Relaxed structures: Zr2Sn2PtS10

In Zr2Sn2PtS10, every Zr atom was replaced by Ti, Mo or Hf. Each began in the structure of Zr2Sn2PtS10, and the atoms and the lattice relaxed within its symmetry.

Zr2Sn2PtS10 (P-3m1), relaxed in r2SCAN+rVV10:
{"group": "P-3m1", "cell": {"a": 3.638, "c": 28.822}, "sites": [["Pt", "1a", 0, 0, 0], ["S", "2d", "1/3", "2/3", 0.041], ["S", "2d", "1/3", "2/3", 0.2412], ["S", "2d", "1/3", "2/3", 0.4472], ["S", "2d", "1/3", "2/3", 0.6549], ["S", "2d", "1/3", "2/3", 0.8602], ["Sn", "2c", 0, 0, 0.3961], ["Zr", "2c", 0, 0, 0.1905]]}

Ti2Sn2PtS10 (P-3m1), relaxed in rVV10:
{"group": "P-3m1", "cell": {"a": 3.604, "c": 28.304}, "sites": [["Pt", "1a", 0, 0, 0], ["S", "2d", "1/3", "2/3", 0.0442], ["S", "2d", "1/3", "2/3", 0.237], ["S", "2d", "1/3", "2/3", 0.4478], ["S", "2d", "1/3", "2/3", 0.6607], ["S", "2d", "1/3", "2/3", 0.8588], ["Sn", "2c", 0, 0, 0.3936], ["Ti", "2c", 0, 0, 0.1892]]}

Mo2Sn2PtS10 (P-3m1), spin-polarized, unstable to distortion according to a learned potential, relaxed in rVV10:
{"group": "P-3m1", "cell": {"a": 3.552, "c": 28.38}, "sites": [["Mo", "2c", 0, 0, 0.1889], ["Pt", "1a", 0, 0, 0], ["S", "2d", "1/3", "2/3", 0.0451], ["S", "2d", "1/3", "2/3", 0.2392], ["S", "2d", "1/3", "2/3", 0.4474], ["S", "2d", "1/3", "2/3", 0.662], ["S", "2d", "1/3", "2/3", 0.8613], ["Sn", "2c", 0, 0, 0.3927]]}

Hf2Sn2PtS10 (P-3m1), relaxed in rVV10:
{"group": "P-3m1", "cell": {"a": 3.681, "c": 28.634}, "sites": [["Hf", "2c", 0, 0, 0.191], ["Pt", "1a", 0, 0, 0], ["S", "2d", "1/3", "2/3", 0.0423], ["S", "2d", "1/3", "2/3", 0.2416], ["S", "2d", "1/3", "2/3", 0.4494], ["S", "2d", "1/3", "2/3", 0.656], ["S", "2d", "1/3", "2/3", 0.8596], ["Sn", "2c", 0, 0, 0.3966]]}

Ti2Sn2PtS10 (P-3m1), held on the lattice of Zr2Sn2PtS10, relaxed in r2SCAN+rVV10:
{"group": "P-3m1", "cell": {"a": 3.638, "c": 28.821}, "sites": [["Pt", "1a", 0, 0, 0], ["S", "2d", "1/3", "2/3", 0.0411], ["S", "2d", "1/3", "2/3", 0.2331], ["S", "2d", "1/3", "2/3", 0.4439], ["S", "2d", "1/3", "2/3", 0.6585], ["S", "2d", "1/3", "2/3", 0.8581], ["Sn", "2c", 0, 0, 0.3927], ["Ti", "2c", 0, 0, 0.1876]]}

Ti2Sn2PtS10 (P-3m1), held on the lattice of Zr2Sn2PtS10, relaxed in rVV10:
{"group": "P-3m1", "cell": {"a": 3.695, "c": 28.513}, "sites": [["Pt", "1a", 0, 0, 0], ["S", "2d", "1/3", "2/3", 0.0424], ["S", "2d", "1/3", "2/3", 0.234], ["S", "2d", "1/3", "2/3", 0.4457], ["S", "2d", "1/3", "2/3", 0.6603], ["S", "2d", "1/3", "2/3", 0.8586], ["Sn", "2c", 0, 0, 0.3927], ["Ti", "2c", 0, 0, 0.1878]]}
